Relaxed structures: Te

In pure Te, a fraction x of the Te atoms was replaced by Se. Every composition used one cell of 6 atoms, and the atoms and the lattice relaxed.

Te (C2), relaxed in rVV10 (our DFT code):
{"group": "C2", "cell": {"a": 7.836, "b": 4.524, "c": 6.019, "beta": 90.01}, "sites": [["Te", "2b", 0, 0.2721, 0.5], ["Te", "4c", 0.1362, 0.8639, 0.1667]]}

Te (C2), relaxed in PBEsol+D3(BJ) (VASP):
{"group": "C2", "cell": {"a": 7.256, "b": 4.188, "c": 5.961, "beta": 90.05}, "sites": [["Te", "2b", 0, 0.2943, 0.5], ["Te", "4c", 0.1472, 0.8529, 0.1668]]}

Te5Se (C2), relaxed in rVV10 (our DFT code):
{"group": "C2", "cell": {"a": 14.009, "b": 4.512, "c": 7.705, "beta": 122.98}, "sites": [["Se", "2a", 0, 0.9324, 0], ["Te", "2b", 0, 0.3815, 0.5], ["Te", "4c", 0.1622, 0.2957, 0.0273], ["Te", "4c", 0.1679, 0.7974, 0.5277]]}

TeSe (C2), relaxed in r2SCAN+D3(BJ) (our DFT code):
{"group": "C2", "cell": {"a": 13.328, "b": 4.398, "c": 7.566, "beta": 124.55}, "sites": [["Se", "2a", 0, 0.3931, 0], ["Se", "4c", 0.1651, 0.5587, 0.7837], ["Te", "2b", 0, 0.9294, 0.5], ["Te", "4c", 0.1666, 0.03, 0.2943]]}

TeSe (C2), relaxed in rVV10 (our DFT code):
{"group": "C2", "cell": {"a": 13.544, "b": 4.376, "c": 7.556, "beta": 123.89}, "sites": [["Se", "2a", 0, 0.9251, 0], ["Se", "4c", 0.164, 0.7824, 0.5355], ["Te", "2b", 0, 0.3957, 0.5], ["Te", "4c", 0.1678, 0.3072, 0.0411]]}

TeSe (C2), relaxed in PBEsol+D3(BJ) (VASP) (doubtful: it relaxed to a cell whose proportions differ from the given one's by over 8%):
{"group": "C2", "cell": {"a": 13.141, "b": 4.034, "c": 6.957, "beta": 121.71}, "sites": [["Se", "2a", 0, 0.9025, 0], ["Se", "4c", 0.1627, 0.7935, 0.5218], ["Te", "2b", 0, 0.3696, 0.5], ["Te", "4c", 0.1687, 0.3205, 0.037]]}

TeSe (C2), relaxed in LDA (CP2K):
{"group": "C2", "cell": {"a": 13.184, "b": 4.153, "c": 7.175, "beta": 122.86}, "sites": [["Se", "2a", 0, 0.9052, 0], ["Se", "4c", 0.163, 0.7928, 0.5232], ["Te", "2b", 0, 0.3791, 0.5], ["Te", "4c", 0.1684, 0.3151, 0.0388]]}

TeSe5 (C2), relaxed in r2SCAN+D3(BJ) (our DFT code):
{"group": "C2", "cell": {"a": 12.799, "b": 4.304, "c": 7.627, "beta": 126.17}, "sites": [["Se", "2b", 0, 0.0464, 0.5], ["Se", "4c", 0.1633, 0.7149, 0.7785], ["Se", "4c", 0.174, 0.2125, 0.2855], ["Te", "2a", 0, 0.5988, 0]]}

TeSe5 (C2), relaxed in rVV10 (our DFT code):
{"group": "C2", "cell": {"a": 12.941, "b": 4.264, "c": 7.457, "beta": 124.67}, "sites": [["Se", "2b", 0, 0.0592, 0.5], ["Se", "4c", 0.1632, 0.7102, 0.7837], ["Se", "4c", 0.1727, 0.2055, 0.2931], ["Te", "2a", 0, 0.6095, 0]]}

Se (C2), relaxed in rVV10 (our DFT code):
{"group": "C2", "cell": {"a": 7.322, "b": 4.231, "c": 5.186, "beta": 90.01}, "sites": [["Se", "2b", 0, 0.7599, 0.5], ["Se", "4c", 0.1201, 0.12, 0.8333]]}
